Relaxed structures: SrAg2Ga

The amount of Ca in SrAg2Ga was varied, by putting it in place of one Sr atom in cells of 32 and 16 atoms. In each cell the atoms and the lattice relaxed.

Ca substituting for Sr in SrAg2Ga (R-3m), 12.5% Ca, relaxed in r2SCAN (VASP):
{"group": "R-3m", "cell": {"a": 9.142, "c": 32.05}, "sites": [["Ag", "6c", 0, 0, 0.0977], ["Ag", "6c", 0, 0, 0.4002], ["Ag", "18h", 0.0014, 0.5007, 0.9004], ["Ag", "18h", 0.0017, 0.5009, 0.601], ["Ca", "3a", 0, 0, 0], ["Ga", "6c", 0, 0, 0.254], ["Ga", "18h", 0.0006, 0.5003, 0.7507], ["Sr", "3b", 0, 0, 0.5], ["Sr", "9d", 0, 0.5, 0.5], ["Sr", "9e", 0, 0.5, 0]]}

Ca substituting for Sr in SrAg2Ga (R-3m), 12.5% Ca, relaxed in PBEsol (VASP):
{"group": "R-3m", "cell": {"a": 9.065, "c": 31.616}, "sites": [["Ag", "6c", 0, 0, 0.0979], ["Ag", "6c", 0, 0, 0.4], ["Ag", "18h", 0.0013, 0.5007, 0.9001], ["Ag", "18h", 0.0017, 0.5008, 0.6012], ["Ca", "3a", 0, 0, 0], ["Ga", "6c", 0, 0, 0.2538], ["Ga", "18h", 0.0005, 0.5002, 0.7504], ["Sr", "3b", 0, 0, 0.5], ["Sr", "9d", 0, 0.5, 0.5], ["Sr", "9e", 0, 0.5, 0]]}

Ca substituting for Sr in SrAg2Ga (R-3m), 25% Ca, relaxed in r2SCAN (VASP):
{"group": "R-3m", "cell": {"a": 9.129, "c": 15.907}, "sites": [["Ag", "6c", 0, 0, 0.1956], ["Ag", "18h", 0.0005, 0.5003, 0.7982], ["Ca", "3a", 0, 0, 0], ["Ga", "3b", 0, 0, 0.5], ["Ga", "9d", 0, 0.5, 0.5], ["Sr", "9e", 0, 0.5, 0]]}

Ca substituting for Sr in SrAg2Ga (R-3m), 25% Ca, relaxed in PBEsol (VASP):
{"group": "R-3m", "cell": {"a": 9.055, "c": 15.676}, "sites": [["Ag", "6c", 0, 0, 0.1962], ["Ag", "18h", 0.0006, 0.5003, 0.7976], ["Ca", "3a", 0, 0, 0], ["Ga", "3b", 0, 0, 0.5], ["Ga", "9d", 0, 0.5, 0.5], ["Sr", "9e", 0, 0.5, 0]]}
